Relaxed structures: KTlAu2Te2

Films of KTlAu2Te2 with (11-20) faces were cut to different thicknesses. Each has the bulk's composition, and bare surfaces. The in-plane lattice was held at the bulk's, and all atoms relaxed.

KTlAu2Te2 (P-3m1), relaxed in r2SCAN+SOC:
{"group": "P-3m1", "cell": {"a": 4.687, "c": 9.658}, "sites": [["Au", "2d", "1/3", "2/3", 0.7374], ["K", "1a", 0, 0, 0], ["Te", "2d", "1/3", "2/3", 0.2514], ["Tl", "1b", 0, 0, 0.5]]}

The (11-20) surface of KTlAu2Te2 (P-3m1), 4.7 Å film, relaxed in r2SCAN:
12
Lattice="9.6616 0 0 0 8.1475 0 0 0 15.33" pbc="T T F"
Te 7.161 0.001 6.039
Te 2.501 8.146 6.039
K 0 4.074 6.658
Tl 4.831 4.074 6.72
Au 2.604 2.036 7.665
Au 7.058 2.038 7.665
Au 2.604 6.11 7.665
Au 7.058 6.112 7.665
Tl 4.831 0 8.61
K 0 0 8.672
Te 2.501 4.073 9.291
Te 7.161 4.075 9.291

The (11-20) surface of KTlAu2Te2 (P-3m1), 4.7 Å film, relaxed in PBEsol:
12
Lattice="9.4555 0 0 0 8.0713 0 0 0 15.33" pbc="T T F"
Te 7.012 0.001 6.039
Te 2.444 8.07 6.039
K 0 4.036 6.676
Tl 4.728 4.036 6.73
Au 2.6 2.017 7.665
Au 6.856 2.019 7.665
Au 2.6 6.053 7.665
Au 6.856 6.054 7.665
Tl 4.728 0 8.6
K 0 0 8.654
Te 2.444 4.034 9.291
Te 7.012 4.037 9.291

The (11-20) surface of KTlAu2Te2 (P-3m1), 7.0 Å film, relaxed in r2SCAN:
18
Lattice="9.6616 0 0 0 8.1475 0 0 0 17.6599" pbc="T T F"
Te 7.199 1.482 6.247
Te 2.463 6.666 6.247
K 0 4.074 6.452
Tl 4.831 4.074 6.647
Au 2.528 0.989 7.107
Au 7.133 7.158 7.107
K 0 0 8.83
Tl 4.831 0 8.83
Au 7.17 2.122 8.83
Te 2.467 2.998 8.83
Te 7.195 5.15 8.83
Au 2.492 6.025 8.83
Au 2.528 0.989 10.553
Au 7.133 7.158 10.553
Tl 4.831 4.074 11.013
K 0 4.074 11.208
Te 7.199 1.482 11.413
Te 2.463 6.666 11.413

The (11-20) surface of KTlAu2Te2 (P-3m1), 7.0 Å film, relaxed in PBEsol:
18
Lattice="9.4555 0 0 0 8.0713 0 0 0 17.6599" pbc="T T F"
Te 6.997 1.465 6.276
Te 2.459 6.606 6.276
K 0 4.036 6.446
Tl 4.728 4.036 6.681
Au 2.508 0.998 7.125
Au 6.947 7.073 7.125
K 0 0 8.83
Tl 4.728 0 8.83
Au 6.983 2.17 8.83
Te 2.415 3.004 8.83
Te 7.041 5.067 8.83
Au 2.472 5.901 8.83
Au 2.508 0.998 10.535
Au 6.947 7.073 10.535
Tl 4.728 4.036 10.979
K 0 4.036 11.214
Te 6.997 1.465 11.384
Te 2.459 6.606 11.384

The (11-20) surface of KTlAu2Te2 (P-3m1), 9.3 Å film, relaxed in r2SCAN:
24
Lattice="9.6616 0 0 0 8.1475 0 0 0 19.9899" pbc="T T F"
Te 7.186 1.621 6.185
Te 2.476 6.527 6.185
K 0 4.074 6.403
Tl 4.831 4.074 6.675
Au 2.509 0.787 7.125
Au 7.153 7.361 7.125
Te 2.43 2.85 8.712
Te 7.231 5.298 8.712
Au 7.158 2.159 8.779
Au 2.504 5.989 8.779
K 0 0 8.996
Tl 4.831 0 8.96
K 0 4.074 10.994
Tl 4.831 4.074 11.03
Au 2.504 1.915 11.21
Au 7.158 6.233 11.21
Te 7.231 1.224 11.278
Te 2.43 6.923 11.278
Au 7.153 3.287 12.865
Au 2.509 4.861 12.865
Tl 4.831 0 13.314
K 0 0 13.587
Te 2.476 2.453 13.805
Te 7.186 5.695 13.805

The (11-20) surface of KTlAu2Te2 (P-3m1), 9.3 Å film, relaxed in PBEsol:
24
Lattice="9.4555 0 0 0 8.0713 0 0 0 19.9899" pbc="T T F"
Te 6.994 1.547 6.234
Te 2.461 6.524 6.234
K 0 4.036 6.451
Tl 4.728 4.036 6.709
Au 2.505 0.863 7.14
Au 6.951 7.208 7.14
Au 6.964 2.294 8.776
Te 2.406 2.873 8.789
Te 7.049 5.198 8.789
Au 2.492 5.777 8.776
K 0 0 8.916
Tl 4.728 0 8.955
Tl 4.728 4.036 11.035
K 0 4.036 11.074
Te 7.049 1.163 11.201
Au 2.492 1.742 11.214
Au 6.964 6.33 11.214
Te 2.406 6.909 11.201
Au 6.951 3.172 12.85
Au 2.505 4.899 12.85
Tl 4.728 0 13.281
K 0 0 13.538
Te 2.461 2.488 13.756
Te 6.994 5.583 13.756

The (11-20) surface of KTlAu2Te2 (P-3m1), 11.6 Å film, relaxed in r2SCAN:
30
Lattice="9.6616 0 0 0 8.1475 0 0 0 22.3198" pbc="T T F"
Te 7.16 1.467 6.156
Te 2.502 6.681 6.156
K 0 4.074 6.468
Tl 4.831 4.074 6.685
Au 2.565 0.939 7.123
Au 7.096 7.208 7.123
Au 7.151 2.37 8.642
Au 2.51 5.777 8.642
K 0 0 8.823
Te 2.452 2.886 8.869
Te 7.21 5.262 8.869
Tl 4.831 0 8.963
Au 2.493 1.34 11.16
Te 7.327 1.388 11.16
K 0 4.074 11.16
Tl 4.831 4.074 11.16
Te 2.335 6.76 11.16
Au 7.169 6.808 11.16
Tl 4.831 0 13.357
K 0 0 13.497
Te 2.452 2.886 13.45
Te 7.21 5.262 13.45
Au 7.151 2.37 13.678
Au 2.51 5.777 13.678
Au 2.565 0.939 15.197
Au 7.096 7.208 15.197
Tl 4.831 4.074 15.634
K 0 4.074 15.851
Te 7.16 1.467 16.163
Te 2.502 6.681 16.163

The (11-20) surface of KTlAu2Te2 (P-3m1), 11.6 Å film, relaxed in PBEsol:
30
Lattice="9.4555 0 0 0 8.0713 0 0 0 22.3198" pbc="T T F"
Te 6.951 1.451 6.218
Te 2.505 6.62 6.218
K 0 4.036 6.507
Tl 4.728 4.036 6.722
Au 2.564 0.953 7.147
Au 6.891 7.118 7.147
Au 6.951 2.408 8.678
Au 2.505 5.664 8.678
K 0 0 8.821
Te 2.422 2.871 8.901
Te 7.033 5.2 8.901
Tl 4.728 0 9.019
Au 2.491 1.325 11.16
Te 7.153 1.375 11.16
K 0 4.036 11.16
Tl 4.728 4.036 11.16
Te 2.302 6.696 11.16
Au 6.965 6.746 11.16
Tl 4.728 0 13.301
Te 2.422 2.871 13.419
Te 7.033 5.2 13.419
K 0 0 13.499
Au 6.951 2.408 13.642
Au 2.505 5.664 13.642
Au 2.564 0.953 15.173
Au 6.891 7.118 15.173
Tl 4.728 4.036 15.598
K 0 4.036 15.813
Te 6.951 1.451 16.101
Te 2.505 6.62 16.101

The (11-20) surface of KTlAu2Te2 (P-3m1), 11.6 Å film, relaxed in r2SCAN+SOC:
30
Lattice="9.6554 0 0 0 8.118 0 0 0 22.3198" pbc="T T F"
Te 7.144 1.454 6.181
Te 2.511 6.664 6.181
K 0 4.059 6.466
Tl 4.828 4.059 6.709
Au 2.586 0.949 7.137
Au 7.07 7.169 7.137
Au 7.131 2.383 8.659
Au 2.525 5.735 8.659
K 0 0 8.814
Te 2.449 2.884 8.881
Te 7.206 5.234 8.881
Tl 4.828 0 8.96
Au 2.504 1.339 11.16
Te 7.319 1.372 11.16
K 0 4.059 11.16
Tl 4.828 4.059 11.16
Te 2.336 6.746 11.16
Au 7.151 6.779 11.16
Tl 4.828 0 13.359
Te 2.449 2.884 13.439
Te 7.206 5.234 13.439
K 0 0 13.506
Au 7.131 2.383 13.661
Au 2.525 5.735 13.661
Au 2.586 0.949 15.183
Au 7.07 7.169 15.183
Tl 4.828 4.059 15.611
K 0 4.059 15.854
Te 7.144 1.454 16.139
Te 2.511 6.664 16.139
